Relaxed structures: LaAuCdCu

Hydrostatic pressure was applied to LaAuCdCu. The atoms and the lattice relaxed at each pressure.

LaAuCdCu (F-43m), at 2 GPa, relaxed in PBEsol (GPAW):
{"group": "F-43m", "cell": {"a": 6.906}, "sites": [["Au", "4c", 0.25, 0.25, 0.25], ["Cd", "4b", 0, 0, 0.5], ["Cu", "4d", 0.25, 0.25, 0.75], ["La", "4a", 0, 0, 0]]}

LaAuCdCu (F-43m), at 4 GPa, relaxed in PBEsol (GPAW):
{"group": "F-43m", "cell": {"a": 6.859}, "sites": [["Au", "4c", 0.25, 0.25, 0.25], ["Cd", "4b", 0, 0, 0.5], ["Cu", "4d", 0.25, 0.25, 0.75], ["La", "4a", 0, 0, 0]]}

LaAuCdCu (F-43m), at 6 GPa, relaxed in PBEsol (GPAW):
{"group": "F-43m", "cell": {"a": 6.817}, "sites": [["Au", "4c", 0.25, 0.25, 0.25], ["Cd", "4b", 0, 0, 0.5], ["Cu", "4d", 0.25, 0.25, 0.75], ["La", "4a", 0, 0, 0]]}

LaAuCdCu (F-43m), at 8 GPa, relaxed in PBEsol (GPAW):
{"group": "F-43m", "cell": {"a": 6.778}, "sites": [["Au", "4c", 0.25, 0.25, 0.25], ["Cd", "4b", 0, 0, 0.5], ["Cu", "4d", 0.25, 0.25, 0.75], ["La", "4a", 0, 0, 0]]}
